Crystal record: MnNi3GaSi (Pmma)

The starting structure is that of Ni4AlGe (Pmc21), with the Ni on one of its sites replaced by Mn, Al replaced by Ga, and Ge replaced by Si.

Method
VASP relaxed the atoms and the lattice in PBE, with PBE PAW potentials (Si, Mn_pv, Ni_pv, Ga_d), a 520 eV cutoff, Gaussian smearing of 0.1 eV and 7×5×2 k-points along the computed cell's own vectors. The spins are collinear and spin–orbit coupling is left out, so no moment has an orbital part. An atom's moment is the part within a sphere round it, so the atoms' moments needn't add up to the cell's. In a test, such moments on V to Ni lay typically 0.2 to 0.4 μB from measured ordered moments. In a test, a search of spin orders like the one below ended with antiparallel spins for three in four known antiferromagnets, and with parallel ones for seven in eight ferromagnets.

Computing times, on virtual CPUs of a shared Intel Xeon server
Method | k-points | Work | Runs | Total CPU time
PBE (VASP) | 7×5×2 | 1 cell of 24 atoms, relaxed | 8 | 8 h
A total includes any relaxation, mostly from another method's geometry, and further runs for band edges, spin states, other properties or references, whose cells and meshes can differ.

A machine-learned potential finds that the relaxed structure, once disturbed, distorts and gains about 14 meV per atom or more. The PBE formation energy is against the pure elements, each relaxed by the same method, and has no fitted corrections. In a test on known compounds, such values lay typically 0.05 eV per atom from measured enthalpies, and over 0.18 in one case of ten. It doesn't show whether the crystal is stable against other compounds.

Results
Net spin moment of the 24-atom cell: PBE gives 0.00 μB
Formation energy: PBE gives −0.359 eV/atom
Volume: PBE gives 11.75 Å³ per atom

In PBE the state given has antiparallel spins that cancel, and no gap or one of under 0.1 eV. Its spins started with sizes of 4 μB on Mn. The cell was doubled to hold this order. The crystal was first relaxed from a start with parallel spins, and two other patterns of signs were then tried at that geometry. The lower lay 7 meV per atom of Mn below the first state, so it was relaxed in its turn and is the one given. The first had parallel spins, with a net moment of 11.36 μB for this cell. So small a difference leaves the true order open. The relaxation kept the symmetry of the atoms and their starting spins. Any distortions of under 0.02 Å were then averaged out. The crystal started in the space group Pmc21 and ended in Pmma. That change may belong to this one state at 0 K, and need not be seen in a sample.

Structure
The crystal is orthorhombic (Pmma). Its 24-atom cell in fractional coordinates:
a, b, c = 4.014, 5.062, 13.881 Å; α, β, γ = 90°, 90°, 90°
Si 0 0.75 0.6658
Si 0 0.25 0.8342
Si 0 0.75 0.1658
Si 0 0.25 0.3342
Mn 0 0.5 0
Mn 0 0 0.5
Mn 0 0.5 0.5
Mn 0 0 0
Ni 0.5 0.5 0.75
Ni 0.5 0 0.75
Ni 0.5 0.75 0.588
Ni 0.5 0.25 0.912
Ni 0 0.25 0.6731
Ni 0 0.75 0.8269
Ni 0.5 0.5 0.25
Ni 0.5 0 0.25
Ni 0.5 0.75 0.088
Ni 0.5 0.25 0.412
Ni 0 0.25 0.1731
Ni 0 0.75 0.3269
Ga 0.5 0.25 0.5849
Ga 0.5 0.75 0.9151
Ga 0.5 0.25 0.0849
Ga 0.5 0.75 0.4151

Spin moments in μB, in the same order of atoms:
PBE: 0.03 −0.03 −0.03 0.03 2.76 −2.76 −2.76 2.76 0.00 0.00 −0.16 0.16 −0.10 0.10 0.00 0.00 0.16 −0.16 0.10 −0.10 0.05 −0.05 −0.05 0.05